Relaxed structures: NbN

Shear strain was applied to NbN between [0001] and [11-20]. The strain is the decrease of the right angle between them, in hundredths of a radian. Only the atoms relaxed in the strained cells.

NbN (P-6m2), +1.5% shear strain between [0001] and [11-20], relaxed in r2SCAN (VASP):
{"group": "C2", "cell": {"a": 2.953, "b": 5.115, "c": 2.877, "beta": 90.86}, "sites": [["N", "2b", 0, 0.3333, 0.5], ["Nb", "2a", 0, 0, 0]]}

NbN (P-6m2), +1.5% shear strain between [0001] and [11-20], relaxed in PBEsol (VASP):
{"group": "C2", "cell": {"a": 2.934, "b": 5.081, "c": 2.855, "beta": 90.86}, "sites": [["N", "2b", 0, 0.3333, 0.5], ["Nb", "2a", 0, 0, 0]]}

NbN (P-6m2), +1.5% shear strain between [0001] and [11-20], relaxed in LDA (SIESTA):
{"group": "C2", "cell": {"a": 2.923, "b": 5.063, "c": 2.846, "beta": 90.86}, "sites": [["N", "2b", 0, 0.3333, 0.5], ["Nb", "2a", 0, 0, 0]]}

NbN (P-6m2), +3% shear strain between [0001] and [11-20], relaxed in r2SCAN (VASP):
{"group": "C2", "cell": {"a": 2.953, "b": 5.115, "c": 2.877, "beta": 91.72}, "sites": [["N", "2b", 0, 0.3332, 0.5], ["Nb", "2a", 0, 0.0002, 0]]}

NbN (P-6m2), +3% shear strain between [0001] and [11-20], relaxed in PBEsol (VASP):
{"group": "C2", "cell": {"a": 2.934, "b": 5.081, "c": 2.856, "beta": 91.72}, "sites": [["N", "2b", 0, 0.3332, 0.5], ["Nb", "2a", 0, 0.0002, 0]]}

NbN (P-6m2), +3% shear strain between [0001] and [11-20], relaxed in LDA (SIESTA):
{"group": "C2", "cell": {"a": 2.923, "b": 5.063, "c": 2.846, "beta": 91.72}, "sites": [["N", "2b", 0, 0.3332, 0.5], ["Nb", "2a", 0, 0.0002, 0]]}

NbN (P-6m2), +4.5% shear strain between [0001] and [11-20], relaxed in r2SCAN (VASP):
{"group": "C2", "cell": {"a": 2.954, "b": 5.115, "c": 2.877, "beta": 92.58}, "sites": [["N", "2b", 0, 0.333, 0.5], ["Nb", "2a", 0, 0.0004, 0]]}

NbN (P-6m2), +4.5% shear strain between [0001] and [11-20], relaxed in PBEsol (VASP):
{"group": "C2", "cell": {"a": 2.934, "b": 5.081, "c": 2.856, "beta": 92.58}, "sites": [["N", "2b", 0, 0.333, 0.5], ["Nb", "2a", 0, 0.0004, 0]]}

NbN (P-6m2), +4.5% shear strain between [0001] and [11-20], relaxed in LDA (Quantum ESPRESSO):
{"group": "C2", "cell": {"a": 2.92, "b": 5.056, "c": 2.84, "beta": 92.58}, "sites": [["N", "2b", 0, 0.3329, 0.5], ["Nb", "2a", 0, 0.0004, 0]]}
